Relaxed structures: Y2OS2

In Y2OS2, one S atom in 16 (5-fold site) was replaced by P, Te or I. All runs used one cell of 40 atoms, in which the atoms and the lattice relaxed.

P substituting for S (5-fold site) in Y2OS2 (P21/c), 1 in 16, spin-polarized, relaxed in r2SCAN:
40
Lattice="-1.1265 6.9159 6.7261 -1.1215 -6.9206 6.7318 7.2088 -0.0054 6.7694" pbc="T T T"
Y 0.264 -1.009 2.149
S 0.838 2.509 3.858
O 0.251 -0.616 4.365
Y 2.162 0.371 5.043
Y -0.275 -2.462 5.534
Y -0.303 4.458 5.5
S 2.451 -1.903 6.54
S 3.642 1.896 6.949
S 0.291 -5.987 7.25
S 0.276 0.914 7.219
O -0.304 -2.857 7.748
O -0.353 4.049 7.735
Y 1.604 -3.836 8.437
Y 1.581 3.036 8.409
Y 3.924 -0.379 8.452
Y -0.856 -0.989 8.884
O 5.839 0.59 9.127
S 5.227 -2.534 9.634
S 1.879 5.364 9.844
S 1.884 -1.58 9.977
S 3.088 -5.382 10.327
S 3.075 1.538 10.318
S -0.289 2.549 10.601
O -0.899 -0.583 11.08
Y 5.821 0.976 11.344
Y 3.417 -3.122 11.824
Y 1.013 0.409 11.788
Y 3.372 3.825 11.789
O 5.303 -4.075 12.508
O 5.273 2.837 12.474
S 4.687 -0.951 12.993
S 4.669 5.98 12.988
P 1.231 -1.874 13.326
S 2.519 1.934 13.689
Y 5.271 -4.463 14.729
Y 5.243 2.47 14.692
Y 2.836 -0.37 15.151
O 4.736 0.611 15.845
S 4.129 -2.528 16.361
Y 4.696 0.983 18.063

P substituting for S (5-fold site) in Y2OS2 (P21/c), 1 in 16, spin-polarized, relaxed in PBEsol:
40
Lattice="-1.1182 6.8522 6.6627 -1.1234 -6.8556 6.6653 7.1001 0.0014 6.6893" pbc="T T T"
Y 0.261 -0.995 2.121
S 0.831 2.49 3.802
O 0.238 -0.608 4.322
Y 2.133 0.375 4.993
Y -0.302 4.412 5.44
Y -0.284 -2.441 5.47
S 2.399 -1.889 6.473
S 3.585 1.896 6.868
S 0.27 0.904 7.133
S 0.284 -5.94 7.16
O -0.315 -2.832 7.67
O -0.357 4.012 7.66
Y 1.577 -3.804 8.35
Y 1.556 3.009 8.332
Y 3.846 -0.372 8.353
Y -0.854 -0.978 8.792
O 5.745 0.592 9.019
S 5.13 -2.505 9.541
S 1.833 5.323 9.758
S 1.835 -1.554 9.864
S 3.029 -5.331 10.215
S 3.027 1.519 10.209
S -0.289 2.528 10.486
O -0.901 -0.58 10.976
Y 5.718 0.971 11.223
Y 3.326 -3.074 11.695
Y 0.997 0.401 11.673
Y 3.296 3.798 11.664
O 5.182 2.817 12.34
O 5.204 -4.029 12.37
S 4.588 -0.931 12.869
S 4.575 5.935 12.861
P 1.187 -1.857 13.213
S 2.469 1.923 13.544
Y 5.144 2.455 14.543
Y 5.165 -4.409 14.574
Y 2.759 -0.365 15.001
O 4.648 0.613 15.68
S 4.036 -2.5 16.207
Y 4.601 0.981 17.881

P substituting for S (5-fold site) in Y2OS2 (P21/c), 1 in 16, spin-polarized, relaxed in HSE06:
40
Lattice="-1.1212 6.8985 6.7061 -1.1151 -6.9048 6.7136 7.2002 -0.0068 6.755" pbc="T T T"
Y 0.261 -1.008 2.144
S 0.839 2.504 3.849
O 0.254 -0.615 4.353
Y 2.158 0.366 5.028
Y -0.273 -2.456 5.52
Y -0.303 4.449 5.487
S 2.458 -1.899 6.524
S 3.632 1.889 6.93
S 0.295 -5.976 7.232
S 0.277 0.909 7.197
O -0.297 -2.851 7.727
O -0.35 4.037 7.713
Y 1.603 -3.825 8.417
Y 3.925 -0.377 8.433
Y 1.577 3.027 8.386
Y -0.853 -0.988 8.86
O 5.833 0.588 9.107
S 5.225 -2.531 9.613
S 1.888 5.35 9.811
S 1.895 -1.579 9.958
S 3.085 -5.371 10.3
S 3.068 1.534 10.289
S -0.284 2.542 10.571
O -0.891 -0.582 11.048
Y 5.822 0.972 11.316
Y 3.427 -3.121 11.793
Y 1.013 0.407 11.756
Y 3.376 3.813 11.757
O 5.27 2.828 12.443
O 5.303 -4.068 12.479
S 4.689 -0.95 12.961
S 4.669 5.964 12.955
P 1.237 -1.871 13.291
S 2.517 1.928 13.651
Y 5.276 -4.456 14.692
Y 5.244 2.461 14.653
Y 2.846 -0.367 15.11
O 4.737 0.607 15.805
S 4.131 -2.524 16.318
Y 4.702 0.978 18.016

Te substituting for S (5-fold site) in Y2OS2 (P21/c), 1 in 16, relaxed in r2SCAN:
40
Lattice="-1.1344 6.9121 6.789 -1.1362 -6.9326 6.8097 7.2466 -0.0091 6.8345" pbc="T T T"
Y 0.277 -1.005 2.184
S 0.825 2.508 3.894
O 0.247 -0.614 4.411
Y 2.167 0.369 5.109
Y -0.384 4.435 5.543
Y -0.265 -2.439 5.633
S 2.448 -1.926 6.602
S 3.662 1.853 7.031
S 0.25 -5.979 7.32
S 0.259 0.902 7.313
O -0.333 -2.864 7.841
O -0.389 4.029 7.821
Y 1.576 -3.836 8.521
Y 3.95 -0.386 8.507
Y 1.522 2.968 8.584
Y -0.865 -1.008 8.998
O 5.873 0.581 9.212
S 5.279 -2.539 9.691
S 1.894 -1.534 9.974
S 1.889 5.352 10.02
S 3.083 -5.388 10.443
S 3.094 1.545 10.428
S -0.308 2.553 10.722
O -0.899 -0.602 11.209
Y 5.849 0.961 11.433
Y 3.539 -3.12 11.814
Y 1.013 0.461 11.851
Y 3.356 3.819 11.924
O 5.358 -4.082 12.624
O 5.275 2.815 12.595
S 4.75 -0.942 13.125
S 4.68 5.968 13.09
Te 1.332 -1.994 13.401
S 2.505 1.899 13.838
Y 5.253 2.438 14.814
Y 5.266 -4.477 14.864
Y 2.845 -0.343 15.417
O 4.758 0.607 16.043
S 4.148 -2.537 16.548
Y 4.738 0.96 18.271

Te substituting for S (5-fold site) in Y2OS2 (P21/c), 1 in 16, relaxed in PBEsol:
40
Lattice="-1.1336 6.847 6.7194 -1.138 -6.8653 6.7373 7.1439 -0.0065 6.7455" pbc="T T T"
Y 0.273 -0.993 2.153
S 0.816 2.491 3.841
O 0.238 -0.608 4.365
Y 2.141 0.369 5.05
Y -0.395 4.391 5.479
Y -0.274 -2.415 5.569
S 2.399 -1.912 6.533
S 3.605 1.861 6.941
S 0.243 -5.927 7.229
S 0.247 0.884 7.216
O -0.396 3.99 7.736
O -0.342 -2.834 7.762
Y 1.549 -3.802 8.431
Y 3.875 -0.381 8.402
Y 1.491 2.93 8.493
Y -0.87 -0.996 8.902
O 5.782 0.579 9.094
S 5.188 -2.513 9.583
S 1.849 -1.509 9.871
S 1.844 5.31 9.903
S 3.031 -5.342 10.321
S 3.045 1.52 10.305
S -0.325 2.538 10.596
O -0.909 -0.599 11.098
Y 5.752 0.952 11.301
Y 3.461 -3.084 11.674
Y 0.983 0.466 11.725
Y 3.278 3.787 11.783
O 5.178 2.787 12.446
O 5.265 -4.039 12.476
S 4.649 -0.926 12.99
S 4.583 5.921 12.951
Te 1.283 -1.98 13.256
S 2.447 1.89 13.682
Y 5.155 2.418 14.648
Y 5.17 -4.427 14.697
Y 2.774 -0.34 15.241
O 4.67 0.606 15.86
S 4.052 -2.514 16.372
Y 4.638 0.954 18.071

Te substituting for S (5-fold site) in Y2OS2 (P21/c), 1 in 16, relaxed in HSE06:
40
Lattice="-1.1274 6.8891 6.7688 -1.1303 -6.91 6.7897 7.2339 -0.0087 6.8191" pbc="T T T"
Y 0.275 -1.004 2.18
S 0.825 2.503 3.884
O 0.251 -0.611 4.399
Y 2.162 0.367 5.096
Y -0.381 4.423 5.53
Y -0.262 -2.427 5.62
S 2.45 -1.919 6.585
S 3.651 1.848 7.013
S 0.253 -5.964 7.3
S 0.26 0.895 7.292
O -0.328 -2.857 7.819
O -0.384 4.013 7.799
Y 1.574 -3.822 8.498
Y 3.948 -0.383 8.485
Y 1.519 2.959 8.561
Y -0.86 -1.007 8.974
O 5.863 0.578 9.188
S 5.273 -2.533 9.664
S 1.901 -1.53 9.95
S 1.896 5.334 9.993
S 3.077 -5.371 10.413
S 3.088 1.54 10.398
S -0.302 2.549 10.692
O -0.889 -0.599 11.176
Y 5.845 0.96 11.401
Y 3.543 -3.112 11.781
Y 1.013 0.459 11.819
Y 3.359 3.804 11.891
O 5.354 -4.067 12.59
O 5.271 2.808 12.562
S 4.745 -0.937 13.09
S 4.675 5.952 13.054
Te 1.342 -1.988 13.363
S 2.502 1.893 13.8
Y 5.265 -4.465 14.822
Y 5.251 2.427 14.772
Y 2.851 -0.341 15.375
O 4.756 0.604 16
S 4.15 -2.532 16.504
Y 4.742 0.959 18.22

I substituting for S (5-fold site) in Y2OS2 (P21/c), 1 in 16, spin-polarized, relaxed in r2SCAN:
40
Lattice="-1.1049 6.9009 6.7758 -1.1439 -6.9298 6.7987 7.2701 0.009 6.8381" pbc="T T T"
Y 0.285 -0.999 2.172
S 0.851 2.507 3.917
O 0.249 -0.63 4.403
Y 2.175 0.351 5.092
Y -0.427 4.412 5.509
Y -0.248 -2.443 5.651
S 2.455 -1.91 6.608
S 3.66 1.9 7.03
S 0.234 0.891 7.245
S 0.259 -5.99 7.298
O -0.327 -2.872 7.849
O -0.333 4.026 7.765
Y 3.971 -0.35 8.508
Y 1.6 -3.84 8.564
Y 1.51 2.88 8.628
Y -0.791 -0.999 9.001
O 5.907 0.611 9.206
S 5.295 -2.509 9.67
S 1.916 5.336 9.941
S 1.897 -1.523 9.971
S 3.158 1.554 10.44
S 3.134 -5.41 10.472
S -0.314 2.554 10.673
O -0.876 -0.626 11.231
Y 5.866 0.96 11.438
Y 3.596 -3.108 11.737
Y 1.021 0.51 11.788
Y 3.375 3.834 11.885
O 5.393 -4.063 12.611
O 5.293 2.829 12.583
S 4.746 -0.954 13.129
S 4.708 5.974 13.101
I 1.351 -1.99 13.379
S 2.532 1.887 13.818
Y 5.294 2.46 14.796
Y 5.3 -4.442 14.855
Y 2.935 -0.295 15.429
O 4.823 0.631 16.033
S 4.187 -2.506 16.547
Y 4.765 0.951 18.277

I substituting for S (5-fold site) in Y2OS2 (P21/c), 1 in 16, spin-polarized, relaxed in PBEsol:
40
Lattice="-1.0991 6.8359 6.7077 -1.1405 -6.8626 6.728 7.1713 0.0116 6.7567" pbc="T T T"
Y 0.287 -0.985 2.142
S 0.84 2.486 3.862
O 0.242 -0.624 4.36
Y 2.152 0.352 5.038
Y -0.426 4.367 5.447
Y -0.248 -2.423 5.586
S 2.415 -1.897 6.544
S 3.613 1.901 6.946
S 0.254 -5.934 7.203
S 0.233 0.879 7.162
O -0.334 3.989 7.682
O -0.331 -2.846 7.771
Y 3.901 -0.347 8.412
Y 1.575 -3.809 8.477
Y 1.495 2.863 8.533
Y -0.799 -0.989 8.901
O 5.822 0.609 9.098
S 5.218 -2.48 9.576
S 1.873 5.294 9.831
S 1.856 -1.499 9.871
S 3.11 1.53 10.326
S 3.086 -5.355 10.358
S -0.326 2.53 10.544
O -0.877 -0.62 11.115
Y 5.772 0.949 11.316
Y 3.529 -3.071 11.612
Y 0.995 0.515 11.675
Y 3.309 3.807 11.748
O 5.207 2.801 12.443
O 5.313 -4.02 12.473
S 4.665 -0.941 13.01
S 4.626 5.92 12.974
I 1.315 -1.974 13.235
S 2.481 1.878 13.664
Y 5.207 2.442 14.64
Y 5.208 -4.393 14.697
Y 2.865 -0.293 15.257
O 4.741 0.628 15.857
S 4.1 -2.482 16.378
Y 4.669 0.941 18.083

I substituting for S (5-fold site) in Y2OS2 (P21/c), 1 in 16, spin-polarized, relaxed in HSE06:
40
Lattice="-1.107 6.888 6.769 -1.1191 -6.8943 6.7734 7.2794 0.0039 6.8356" pbc="T T T"
Y 0.282 -1.005 2.172
S 0.853 2.511 3.904
O 0.26 -0.619 4.382
Y 2.176 0.354 5.077
Y -0.426 4.41 5.506
Y -0.251 -2.402 5.642
S 2.472 -1.895 6.591
S 3.646 1.886 7.02
S 0.205 0.901 7.171
S 0.283 -5.959 7.284
O -0.295 -2.836 7.828
O -0.344 4.021 7.757
Y 1.612 -3.811 8.509
Y 3.989 -0.352 8.501
Y 1.48 2.816 8.638
Y -0.737 -0.948 8.993
O 5.921 0.602 9.196
S 5.309 -2.507 9.67
S 1.942 5.322 9.928
S 1.959 -1.568 9.981
S 3.145 -5.38 10.428
S 3.201 1.559 10.42
S -0.311 2.602 10.691
O -0.855 -0.601 11.211
Y 5.891 0.973 11.425
Y 1.05 0.518 11.719
Y 3.611 -3.113 11.759
Y 3.393 3.822 11.864
O 5.405 -4.046 12.607
O 5.302 2.836 12.566
S 4.739 -0.942 13.092
S 4.712 5.966 13.076
I 1.361 -1.966 13.365
S 2.549 1.895 13.795
Y 5.347 -4.418 14.844
Y 5.295 2.473 14.771
Y 2.98 -0.292 15.393
O 4.852 0.646 16.017
S 4.239 -2.476 16.515
Y 4.825 0.974 18.254
